Relaxed structures: Cs2RuCl5Br

One point defect at a time was put into Cs2RuCl5Br: Br vacancy; Ru vacancy. The perfect cell has 36 atoms. Its lattice was held, and the atoms relaxed.

Cs2RuCl5Br (I4mm), spin-polarized, relaxed in WC (SIESTA):
{"group": "I4mm", "cell": {"a": 7.247, "c": 9.974}, "sites": [["Br", "2a", 0, 0, 0.0011], ["Cl", "2a", 0, 0, 0.4849], ["Cl", "8c", 0.2281, 0.2281, 0.2501], ["Cs", "4b", 0, 0.5, 0.0001], ["Ru", "2a", 0, 0, 0.2502]]}

A neutral Br vacancy in Cs2RuCl5Br (I4mm), 36-atom cell, spin-polarized, relaxed in r2SCAN (VASP):
{"group": "I4mm", "cell": {"a": 10.412, "c": 20.554}, "sites": [["Br", "2a", 0, 0, 0.0006], ["Br", "4b", 0, 0.5, 0.2465], ["Cl", "2a", 0, 0, 0.2515], ["Cl", "2a", 0, 0, 0.7629], ["Cl", "4b", 0, 0.5, 0.0091], ["Cl", "8d", 0, 0.2207, 0.3759], ["Cl", "8d", 0, 0.2252, 0.878], ["Cl", "8d", 0, 0.2729, 0.6235], ["Cl", "8d", 0, 0.2765, 0.1253], ["Cs", "8c", 0.2415, 0.2415, 0.7509], ["Cs", "8c", 0.2481, 0.2481, 0.0005], ["Ru", "2a", 0, 0, 0.3587], ["Ru", "2a", 0, 0, 0.8785], ["Ru", "4b", 0, 0.5, 0.1242]]}

A neutral Br vacancy in Cs2RuCl5Br (I4mm), 36-atom cell, spin-polarized, relaxed in PBEsol (Quantum ESPRESSO):
{"group": "I4mm", "cell": {"a": 10.279, "c": 20.028}, "sites": [["Br", "2a", 0, 0, 0.999], ["Br", "4b", 0, 0.5, 0.2483], ["Cl", "2a", 0, 0, 0.2539], ["Cl", "2a", 0, 0, 0.7589], ["Cl", "4b", 0, 0.5, 0.0087], ["Cl", "8d", 0, 0.2227, 0.3772], ["Cl", "8d", 0, 0.2263, 0.8755], ["Cl", "8d", 0, 0.273, 0.6239], ["Cl", "8d", 0, 0.2736, 0.1255], ["Cs", "8c", 0.2456, 0.2456, 0.7496], ["Cs", "8c", 0.2457, 0.2457, 0.0013], ["Ru", "2a", 0, 0, 0.3644], ["Ru", "2a", 0, 0, 0.8753], ["Ru", "4b", 0, 0.5, 0.1252]]}

A neutral Br vacancy in Cs2RuCl5Br (I4mm), 36-atom cell, spin-polarized, relaxed in WC (SIESTA):
{"group": "I4mm", "cell": {"a": 10.249, "c": 19.948}, "sites": [["Br", "2a", 0, 0, 0.0005], ["Br", "4b", 0, 0.5, 0.2495], ["Cl", "2a", 0, 0, 0.2527], ["Cl", "2a", 0, 0, 0.7579], ["Cl", "4b", 0, 0.5, 0.0073], ["Cl", "8d", 0, 0.225, 0.377], ["Cl", "8d", 0, 0.2284, 0.8758], ["Cl", "8d", 0, 0.2708, 0.6239], ["Cl", "8d", 0, 0.2714, 0.1255], ["Cs", "8c", 0.2459, 0.2459, 0.7497], ["Cs", "8c", 0.2462, 0.2462, 0.0015], ["Ru", "2a", 0, 0, 0.3646], ["Ru", "2a", 0, 0, 0.8755], ["Ru", "4b", 0, 0.5, 0.125]]}

A neutral Ru vacancy in Cs2RuCl5Br (I4mm), 36-atom cell, spin-polarized, relaxed in r2SCAN (VASP):
{"group": "I4mm", "cell": {"a": 10.412, "c": 20.554}, "sites": [["Br", "2a", 0, 0, 0.001], ["Br", "2a", 0, 0, 0.3897], ["Br", "4b", 0, 0.5, 0.2488], ["Cl", "2a", 0, 0, 0.2293], ["Cl", "2a", 0, 0, 0.7644], ["Cl", "4b", 0, 0.5, 0.0112], ["Cl", "8d", 0, 0.2248, 0.8788], ["Cl", "8d", 0, 0.2299, 0.3884], ["Cl", "8d", 0, 0.2729, 0.6264], ["Cl", "8d", 0, 0.278, 0.1267], ["Cs", "8c", 0.2427, 0.2427, 0.2522], ["Cs", "8c", 0.246, 0.246, 0.0064], ["Ru", "2a", 0, 0, 0.8784], ["Ru", "4b", 0, 0.5, 0.1264]]}

A neutral Ru vacancy in Cs2RuCl5Br (I4mm), 36-atom cell, spin-polarized, relaxed in PBEsol (Quantum ESPRESSO):
{"group": "I4mm", "cell": {"a": 10.279, "c": 20.028}, "sites": [["Br", "2a", 0, 0, 0.0002], ["Br", "2a", 0, 0, 0.3915], ["Br", "4b", 0, 0.5, 0.2507], ["Cl", "2a", 0, 0, 0.2297], ["Cl", "2a", 0, 0, 0.7606], ["Cl", "4b", 0, 0.5, 0.0106], ["Cl", "8d", 0, 0.2261, 0.8769], ["Cl", "8d", 0, 0.2318, 0.3901], ["Cl", "8d", 0, 0.2731, 0.6267], ["Cl", "8d", 0, 0.2751, 0.1271], ["Cs", "8c", 0.2405, 0.2405, 0.2516], ["Cs", "8c", 0.2436, 0.2436, 0.0068], ["Ru", "2a", 0, 0, 0.8758], ["Ru", "4b", 0, 0.5, 0.1271]]}

A neutral Ru vacancy in Cs2RuCl5Br (I4mm), 36-atom cell, spin-polarized, relaxed in WC (SIESTA):
{"group": "I4mm", "cell": {"a": 10.249, "c": 19.948}, "sites": [["Br", "2a", 0, 0, 0.0024], ["Br", "2a", 0, 0, 0.3894], ["Br", "4b", 0, 0.5, 0.2524], ["Cl", "2a", 0, 0, 0.2274], ["Cl", "2a", 0, 0, 0.7603], ["Cl", "4b", 0, 0.5, 0.0096], ["Cl", "8d", 0, 0.2284, 0.8778], ["Cl", "8d", 0, 0.2355, 0.3883], ["Cl", "8d", 0, 0.2709, 0.6271], ["Cl", "8d", 0, 0.2729, 0.1274], ["Cs", "8c", 0.2427, 0.2427, 0.2517], ["Cs", "8c", 0.2441, 0.2441, 0.0068], ["Ru", "2a", 0, 0, 0.8769], ["Ru", "4b", 0, 0.5, 0.1274]]}
